Relaxed structures: Fe2TlS3

One point defect at a time was put into Fe2TlS3: S vacancy (4-fold site); Fe vacancy. The perfect cell has 24 atoms. Its lattice was held, and the atoms relaxed.

Fe2TlS3 (Cmcm), relaxed in r2SCAN (VASP):
{"group": "Cmcm", "cell": {"a": 8.959, "b": 10.579, "c": 5.093}, "sites": [["Fe", "8e", 0.14, 0.5, 0], ["S", "4c", 0, 0.3857, 0.25], ["S", "8g", 0.2289, 0.1133, 0.25], ["Tl", "4c", 0, 0.1477, 0.75]]}

A neutral S vacancy (4-fold site) in Fe2TlS3 (Cmcm), 24-atom cell, spin-polarized, relaxed in r2SCAN (VASP):
{"group": "Imm2", "cell": {"a": 8.959, "b": 10.186, "c": 10.579}, "sites": [["Fe", "8e", 0.1371, 0.1228, 0.4903], ["Fe", "8e", 0.139, 0.3785, 0.5038], ["S", "2b", 0, 0.5, 0.6396], ["S", "4c", 0.2102, 0, 0.8874], ["S", "4c", 0.2235, 0.5, 0.8665], ["S", "4d", 0, 0.2629, 0.3612], ["S", "8e", 0.2483, 0.2616, 0.1357], ["Tl", "2a", 0, 0, 0.1558], ["Tl", "2b", 0, 0.5, 0.1458], ["Tl", "4d", 0, 0.2478, 0.8452]]}

A neutral S vacancy (4-fold site) in Fe2TlS3 (Cmcm), 24-atom cell, spin-polarized, relaxed in PBEsol (VASP) (doubtful):
{"group": "Imm2", "cell": {"a": 8.821, "b": 10.119, "c": 10.199}, "sites": [["Fe", "8e", 0.132, 0.1214, 0.4947], ["Fe", "8e", 0.1417, 0.3742, 0.5053], ["S", "2b", 0, 0.5, 0.6228], ["S", "4c", 0.217, 0, 0.8929], ["S", "4c", 0.2312, 0.5, 0.8695], ["S", "4d", 0, 0.2604, 0.375], ["S", "8e", 0.2366, 0.2623, 0.1232], ["Tl", "2a", 0, 0, 0.1566], ["Tl", "2b", 0, 0.5, 0.1349], ["Tl", "4d", 0, 0.2506, 0.8496]]}
